Relaxed structures: MgCrPd6

One point defect at a time was put into MgCrPd6: Mg vacancy; Pd vacancy (next to 4 Cr and 8 Pd); H interstitial. The perfect cell has 32 atoms. Its lattice was held, and the atoms relaxed.

MgCrPd6 (P4/mmm), spin-polarized, relaxed in r2SCAN:
{"group": "P4/mmm", "cell": {"a": 3.904, "c": 7.846}, "sites": [["Cr", "1b", 0, 0, 0.5], ["Mg", "1a", 0, 0, 0], ["Pd", "1c", 0.5, 0.5, 0], ["Pd", "1d", 0.5, 0.5, 0.5], ["Pd", "4i", 0, 0.5, 0.2543]]}

MgCrPd6 (P4/mmm), spin-polarized, relaxed in PBEsol:
{"group": "P4/mmm", "cell": {"a": 3.868, "c": 7.756}, "sites": [["Cr", "1b", 0, 0, 0.5], ["Mg", "1a", 0, 0, 0], ["Pd", "1c", 0.5, 0.5, 0], ["Pd", "1d", 0.5, 0.5, 0.5], ["Pd", "4i", 0, 0.5, 0.2581]]}

A neutral Mg vacancy in MgCrPd6 (P4/mmm), 32-atom cell, spin-polarized, relaxed in r2SCAN:
{"group": "Cmmm", "cell": {"a": 7.808, "b": 15.693, "c": 7.808}, "sites": [["Cr", "4i", 0, 0.2518, 0], ["Cr", "4j", 0, 0.2486, 0.5], ["Mg", "2b", 0, 0.5, 0], ["Mg", "2c", 0, 0.5, 0.5], ["Mg", "2d", 0, 0, 0.5], ["Pd", "8m", 0.25, 0.25, 0.2498], ["Pd", "8n", 0, 0.1263, 0.2476], ["Pd", "8n", 0, 0.3737, 0.2497], ["Pd", "8o", 0.2463, 0, 0.2461], ["Pd", "8p", 0.2471, 0.1263, 0], ["Pd", "8q", 0.2496, 0.1263, 0.5]]}

A neutral Mg vacancy in MgCrPd6 (P4/mmm), 32-atom cell, spin-polarized, relaxed in PBEsol:
{"group": "Cmmm", "cell": {"a": 7.737, "b": 15.513, "c": 7.737}, "sites": [["Cr", "4i", 0, 0.2515, 0], ["Cr", "4j", 0, 0.2485, 0.5], ["Mg", "2b", 0, 0.5, 0], ["Mg", "2c", 0, 0.5, 0.5], ["Mg", "2d", 0, 0, 0.5], ["Pd", "8m", 0.25, 0.25, 0.2497], ["Pd", "8n", 0, 0.1281, 0.2472], ["Pd", "8n", 0, 0.372, 0.2494], ["Pd", "8o", 0.2454, 0, 0.2454], ["Pd", "8p", 0.2472, 0.1279, 0], ["Pd", "8q", 0.2496, 0.1281, 0.5]]}

A neutral Pd vacancy (next to 4 Cr and 8 Pd) in MgCrPd6 (P4/mmm), 32-atom cell, spin-polarized, relaxed in r2SCAN:
{"group": "Cmmm", "cell": {"a": 7.808, "b": 15.693, "c": 7.808}, "sites": [["Cr", "8o", 0.2486, 0.5, 0.2487], ["Mg", "8m", 0.25, 0.25, 0.248], ["Pd", "2a", 0, 0, 0], ["Pd", "2c", 0, 0.5, 0.5], ["Pd", "2d", 0, 0, 0.5], ["Pd", "4i", 0, 0.2502, 0], ["Pd", "4j", 0, 0.2509, 0.5], ["Pd", "8n", 0, 0.1229, 0.2488], ["Pd", "8n", 0, 0.3807, 0.2449], ["Pd", "8p", 0.2447, 0.3812, 0], ["Pd", "8q", 0.249, 0.3767, 0.5]]}

A neutral Pd vacancy (next to 4 Cr and 8 Pd) in MgCrPd6 (P4/mmm), 32-atom cell, spin-polarized, relaxed in PBEsol:
{"group": "Cmmm", "cell": {"a": 7.737, "b": 15.513, "c": 7.737}, "sites": [["Cr", "8o", 0.2497, 0, 0.2505], ["Mg", "8m", 0.25, 0.25, 0.2473], ["Pd", "2a", 0, 0, 0], ["Pd", "2c", 0, 0.5, 0.5], ["Pd", "2d", 0, 0, 0.5], ["Pd", "4i", 0, 0.2509, 0], ["Pd", "4j", 0, 0.2512, 0.5], ["Pd", "8n", 0, 0.1215, 0.2486], ["Pd", "8n", 0, 0.3843, 0.2437], ["Pd", "8p", 0.2438, 0.3847, 0], ["Pd", "8q", 0.249, 0.3783, 0.5]]}

A neutral H interstitial in MgCrPd6 (P4/mmm), 32-atom cell, spin-polarized, relaxed in r2SCAN:
33
Lattice="0 7.8081 0 -7.8081 0 0 -3.904 0 7.8464" pbc="T T T"
Pd -5.82 1.929 0.04
Pd -1.916 1.929 0.046
Mg -7.767 3.877 0.047
Mg -3.873 3.877 0.047
Pd -5.82 5.833 0.05
Mg -7.767 7.79 0.047
Mg -3.873 7.79 0.047
Pd -1.916 5.833 0.081
Pd -7.772 1.929 2.035
Pd -3.868 1.929 2.035
Pd -5.82 3.881 2.038
Pd -1.916 3.878 2.044
Pd -7.77 5.833 2.047
Pd -3.87 5.833 2.047
Pd -5.82 7.786 2.038
Pd -1.916 7.788 2.044
Pd -9.724 1.929 3.968
Pd -5.82 1.929 3.962
Cr -7.785 3.87 3.954
Cr -3.854 3.87 3.954
Pd -9.724 5.833 3.966
Pd -5.82 5.833 3.955
Cr -7.785 7.797 3.954
Cr -3.854 7.797 3.954
Pd -7.774 1.929 5.892
Pd -3.865 1.929 5.892
Pd -9.724 3.879 5.895
Pd -5.82 3.862 5.893
Pd -7.792 5.833 5.895
Pd -3.847 5.833 5.895
Pd -9.724 7.787 5.895
Pd -5.82 7.805 5.893
H -5.82 5.833 6.057

A neutral H interstitial in MgCrPd6 (P4/mmm), 32-atom cell, spin-polarized, relaxed in PBEsol:
33
Lattice="0 7.7367 0 -7.7368 0 0 -3.8684 0 7.7564" pbc="T T T"
Pd -5.767 1.912 0.04
Pd -1.898 1.912 0.048
Mg -7.695 3.842 0.046
Mg -3.838 3.842 0.046
Pd -5.767 5.78 0.048
Mg -7.695 7.718 0.046
Mg -3.838 7.718 0.046
Pd -1.898 5.78 0.087
Pd -7.699 1.912 2.04
Pd -3.834 1.912 2.04
Pd -5.767 3.845 2.043
Pd -1.898 3.842 2.05
Pd -5.767 7.715 2.043
Pd -1.898 7.718 2.05
Pd -7.697 5.78 2.053
Pd -3.836 5.78 2.053
Pd -9.635 1.912 3.92
Pd -5.767 1.912 3.916
Cr -7.712 3.831 3.907
Cr -3.821 3.831 3.907
Pd -9.635 5.78 3.918
Pd -5.767 5.78 3.909
Cr -7.712 7.729 3.907
Cr -3.821 7.729 3.907
Pd -5.767 0 5.798
Pd -7.704 1.912 5.795
Pd -3.829 1.912 5.795
Pd -9.635 3.842 5.795
Pd -5.767 3.823 5.798
Pd -7.723 5.78 5.798
Pd -3.81 5.78 5.798
Pd -9.635 7.718 5.795
H -5.767 5.78 5.999
